Crystal record: Cs2ThBr3Cl2I (Fmm2)

This crystal was modelled from Cs2ThBr5I (I4mm) by replacing 40% of the Br by Cl in an ordered pattern.

r2SCAN: meta-GGA DFT (our DFT code), gave the structure
HSE06: hybrid DFT (VASP), at the r2SCAN geometry
PBEsol: plane-wave DFT (our DFT code), relaxed for itself
MACE-MPA-0: machine-learned potential, relaxed for itself

Computing times, on virtual CPUs of a shared AMD EPYC server
Method | k-points | One run
r2SCAN (our DFT code) | 4×4×4 | 79 s on 1 CPU
PBEsol (our DFT code) | 4×4×4 | 48 s on 1 CPU
HISS (our DFT code) | 2×2×2 | 79 s on 1 CPU
HSE06 (VASP) | 2×2×2 | not given
MACE-MPA-0 | n/a | under 1 s on 1 CPU
One run is the wall time to compute the 9-atom cell from scratch, at fixed geometry with those k-points, plus any analysis of its bands, orbitals and charges, which differs between methods.

A machine-learned potential finds that this structure, once disturbed, distorts and gains at least 6 meV per atom. Spin-orbit coupling is left out of the properties listed below, though the crystal holds I and Th. The formation energy's elemental references include the Br2 molecule and the I2 molecule.

The crystal is orthorhombic (Fmm2). Its primitive cell in fractional coordinates:
a, b, c = 7.985, 7.985, 8.137 Å; α, β, γ = 120.49°, 120.49°, 88.04°
Br 0.0024 0.0024 0
Br 0.5016 0.5016 0.494
Br 0.0076 0.0076 0.506
Cl 0.4956 0.016 0
Cl 0.016 0.4956 0
I 0.52 0.52 0
Cs 0.4987 0.9987 0.5
Cs 0.9987 0.4987 0.5
Th 0.2503 0.2503 0

Th has 3 Br at 2.85, 2 Cl at 2.66 and 1 I at 3.10 Å.

Property | r2SCAN | HSE06 | PBEsol | MACE-MPA-0
Band gap (eV) | 4.10 | 4.74 | 3.67 | n/a
Formation energy (eV/atom) | −2.239 | n/a | −1.993 | −2.047
Volume per atom (Å³) | 40.82 | n/a | 38.78 | 43.89
Harmonic-mean hole mass (m_e) | 1.13 | n/a | 1.00 | n/a
Mean electronic permittivity | 2.91 | n/a | 3.21 | n/a

In r2SCAN the gap is direct; the valence edge is mainly I p and Br p; the conduction edge is mainly Th f.

At 0 K, r2SCAN finds a vibration that is very soft or unstable.